Relaxed structures: Gd2CoAl4Ge2

In Gd2CoAl4Ge2, every Ge atom was replaced by Si, Sn or Pb. Each began in the structure of Gd2CoAl4Ge2, and the atoms and the lattice relaxed within its symmetry.

Gd2CoAl4Ge2 (I4/mmm), spin-polarized, relaxed in PBEsol (VASP):
{"group": "I4/mmm", "cell": {"a": 4.103, "c": 19.443}, "sites": [["Al", "8g", 0, 0.5, 0.0657], ["Co", "2a", 0, 0, 0], ["Gd", "4e", 0, 0, 0.1839], ["Ge", "4e", 0, 0, 0.3374]]}
